Relaxed structures: YRhPtSi2

One point defect at a time was put into YRhPtSi2: Si vacancy; Rh-on-Pt antisite; O interstitial. The perfect cell has 25 atoms. Its lattice was held, and the atoms relaxed.

YRhPtSi2 (I-4m2), relaxed in r2SCAN+D3(BJ):
{"group": "I-4m2", "cell": {"a": 4.018, "c": 10.052}, "sites": [["Pt", "2c", 0, 0.5, 0.25], ["Rh", "2d", 0, 0.5, 0.75], ["Si", "4e", 0, 0, 0.3839], ["Y", "2a", 0, 0, 0]]}

A neutral Si vacancy in YRhPtSi2 (I-4m2), 25-atom cell, relaxed in r2SCAN:
24
Lattice="-2.0202 6.0605 5.0434 -6.0605 -2.0202 5.0434 2.0202 -6.0605 5.0434" pbc="T T T"
Pt -0.001 -2.05 2.537
Rh -1.994 -0.002 2.532
Y -2.02 -2.02 5.047
Y -2.054 2.055 5.035
Si -4.028 -4.035 6.249
Si -0.012 -4.033 6.246
Si -4.029 -0.008 6.246
Si -0.013 -0.005 6.249
Si -4.04 4.04 6.238
Rh -4.055 -2.025 7.519
Rh 0.015 -2.016 7.519
Pt -2.015 -4.019 7.557
Pt -6.06 0 7.563
Pt -2.025 -0.021 7.557
Rh -4.067 2.022 7.576
Si -2.014 -6.011 8.895
Si -6.019 -2.026 8.899
Si -6.102 2.026 8.899
Si -2.026 1.97 8.895
Y -4.011 -4.013 10.084
Y -4.007 -0.035 10.078
Y -0.029 -0.028 10.084
Pt -4.039 -1.99 12.624
Rh -6.06 0 12.604

A neutral Si vacancy in YRhPtSi2 (I-4m2), 25-atom cell, relaxed in PBEsol:
24
Lattice="-2.0029 6.0088 5.0445 -6.0088 -2.0029 5.0445 2.0029 -6.0088 5.0445" pbc="T T T"
Pt -0.007 -2.032 2.528
Rh -1.978 -0.004 2.525
Y -2.003 -2.003 5.043
Y -2.027 2.03 5.04
Si -3.99 -3.999 6.246
Si -0.016 -3.997 6.243
Si -3.99 -0.009 6.243
Si -0.016 -0.007 6.246
Si -4.006 4.006 6.191
Rh -4.01 -2.007 7.536
Rh 0.004 -1.999 7.536
Pt -1.999 -3.967 7.578
Pt -6.009 0 7.565
Pt -2.007 -0.039 7.578
Rh -4.031 2.007 7.569
Si -1.994 -5.961 8.901
Si -5.972 -2.011 8.905
Si -6.046 2.011 8.905
Si -2.012 1.955 8.901
Y -3.986 -3.986 10.089
Y -3.982 -0.027 10.084
Y -0.02 -0.02 10.089
Pt -3.999 -1.974 12.617
Rh -6.009 0 12.611

A neutral Si vacancy in YRhPtSi2 (I-4m2), 25-atom cell, relaxed in r2SCAN+D3(BJ):
24
Lattice="-2.0092 6.0277 5.0259 -6.0277 -2.0092 5.0259 2.0092 -6.0277 5.0259" pbc="T T T"
Pt -0.003 -2.038 2.524
Rh -1.984 -0.003 2.519
Y -2.009 -2.009 5.028
Y -2.041 2.042 5.017
Si -4.004 -4.012 6.224
Si -0.013 -4.009 6.221
Si -4.005 -0.009 6.221
Si -0.015 -0.006 6.224
Si -4.018 4.018 6.194
Pt -2.004 -3.99 7.541
Rh -4.027 -2.014 7.502
Rh 0.009 -2.004 7.502
Pt -6.028 0 7.537
Pt -2.014 -0.028 7.541
Rh -4.044 2.012 7.545
Si -2.002 -5.98 8.869
Si -5.989 -2.016 8.872
Si -6.066 2.016 8.872
Si -2.016 1.962 8.869
Y -3.991 -3.992 10.048
Y -3.987 -0.033 10.043
Y -0.027 -0.026 10.048
Pt -4.015 -1.981 12.575
Rh -6.028 0 12.562

A neutral Rh-on-Pt antisite in YRhPtSi2 (I-4m2), 25-atom cell, relaxed in r2SCAN:
{"group": "I-4", "cell": {"a": 9.034, "c": 10.087}, "sites": [["Pt", "8g", 0.1008, 0.3, 0.5007], ["Rh", "2a", 0, 0, 0], ["Rh", "2b", 0, 0, 0.5], ["Rh", "8g", 0.1004, 0.3008, 0.9996], ["Si", "4f", 0, 0.5, 0.133], ["Si", "8g", 0.098, 0.8042, 0.8695], ["Si", "8g", 0.0998, 0.8001, 0.6335], ["Y", "2d", 0, 0.5, 0.75], ["Y", "8g", 0.1004, 0.7997, 0.2497]]}

A neutral Rh-on-Pt antisite in YRhPtSi2 (I-4m2), 25-atom cell, relaxed in PBEsol:
{"group": "I-4", "cell": {"a": 8.957, "c": 10.089}, "sites": [["Pt", "8g", 0.1009, 0.7999, 0.7507], ["Rh", "2c", 0, 0.5, 0.25], ["Rh", "2d", 0, 0.5, 0.75], ["Rh", "8g", 0.1003, 0.801, 0.2496], ["Si", "4e", 0, 0, 0.3836], ["Si", "8g", 0.098, 0.3044, 0.1188], ["Si", "8g", 0.0997, 0.3001, 0.8843], ["Y", "2a", 0, 0, 0], ["Y", "8g", 0.1004, 0.2997, 0.4998]]}

A neutral Rh-on-Pt antisite in YRhPtSi2 (I-4m2), 25-atom cell, relaxed in r2SCAN+D3(BJ):
{"group": "I-4", "cell": {"a": 8.986, "c": 10.052}, "sites": [["Pt", "8g", 0.1008, 0.8, 0.7507], ["Rh", "2c", 0, 0.5, 0.25], ["Rh", "2d", 0, 0.5, 0.75], ["Rh", "8g", 0.1003, 0.8008, 0.2496], ["Si", "4e", 0, 0, 0.3835], ["Si", "8g", 0.0981, 0.3042, 0.119], ["Si", "8g", 0.0997, 0.3001, 0.8841], ["Y", "2a", 0, 0, 0], ["Y", "8g", 0.1004, 0.2997, 0.4998]]}

A neutral O interstitial in YRhPtSi2 (I-4m2), 25-atom cell, relaxed in r2SCAN:
26
Lattice="-2.0202 6.0605 5.0434 -6.0605 -2.0202 5.0434 2.0202 -6.0605 5.0434" pbc="T T T"
Y -0.031 0.011 0.081
Pt -0.031 -2.106 2.442
Rh -2.06 0.004 2.555
Si -0.002 -0.047 3.532
Y -1.975 -2.014 5.125
O 0.023 -0.55 5.13
Y -2.068 1.987 5.12
Si -4.026 -4.074 6.271
Si -0.019 -4 6.285
Si -4.041 0.009 6.278
Si -4.116 4.024 6.268
Si -0.002 -0.034 6.72
Pt -2.034 -4.056 7.646
Rh -4.021 -2.04 7.561
Pt -6.073 0.026 7.632
Rh -4.057 2.001 7.65
Pt -2.08 -0.001 7.696
Rh -0.034 -2.085 7.808
Si -2.007 -6.053 9.018
Si -2.11 -2.038 9.019
Si -6.047 1.995 9.026
Si -2.039 2.05 9.012
Y -4.073 -4.056 10.168
Y -4.039 0.036 10.17
Rh -6.064 0.008 12.707
Pt -3.999 -2.036 12.776

A neutral O interstitial in YRhPtSi2 (I-4m2), 25-atom cell, relaxed in PBEsol:
26
Lattice="-2.0029 6.0088 5.0445 -6.0088 -2.0029 5.0445 2.0029 -6.0088 5.0445" pbc="T T T"
Y -0.015 0.025 0.078
Pt -0.033 -2.04 2.43
Rh -2.01 0.008 2.618
Si -0.014 0.041 3.796
Y -2.024 -2.032 5.122
Y -2.023 1.994 5.111
O 0.03 -1.05 5.166
Si -3.997 -3.994 6.284
Si -0.034 -4.009 6.296
Si -3.988 -0.008 6.29
Si -4.073 4.029 6.28
Rh -4.031 -2.004 7.649
Pt -2.015 0.01 7.641
Pt -6.021 0.058 7.573
Rh -4.018 2.005 7.638
Pt -2.01 -4.002 7.661
Rh -0.033 -2.042 7.817
Si -1.979 -6.018 9.012
Si -2.071 -1.981 9.01
Si -6.004 2.006 9.012
Si -2.036 2.018 8.997
Y -3.962 -4.045 10.163
Y -4.039 0.036 10.166
Si -6.023 -1.902 11.501
Pt -4.026 -2.008 12.698
Rh -6.014 0.062 12.769

A neutral O interstitial in YRhPtSi2 (I-4m2), 25-atom cell, relaxed in r2SCAN+D3(BJ):
26
Lattice="-2.0092 6.0277 5.0259 -6.0277 -2.0092 5.0259 2.0092 -6.0277 5.0259" pbc="T T T"
Y -0.03 0.01 0.081
Pt -0.03 -2.095 2.434
Rh -2.05 0.004 2.545
Si -0.003 -0.042 3.524
Y -1.966 -2.004 5.108
O 0.021 -0.548 5.112
Y -2.053 1.974 5.102
Si -4.004 -4.052 6.246
Si -4.093 4.001 6.242
Si -0.02 -3.979 6.259
Si -4.018 0.009 6.252
Si -0.002 -0.03 6.693
Rh -3.999 -2.029 7.536
Pt -2.022 -4.034 7.62
Pt -6.04 0.028 7.602
Rh -4.035 1.991 7.623
Pt -2.07 -0.001 7.67
Rh -0.034 -2.073 7.78
Si -1.996 -6.02 8.991
Si -2.098 -2.027 8.991
Si -6.014 1.985 8.998
Si -2.028 2.039 8.985
Y -4.05 -4.034 10.133
Y -4.021 0.031 10.135
Pt -3.978 -2.025 12.731
Rh -6.031 0.011 12.666
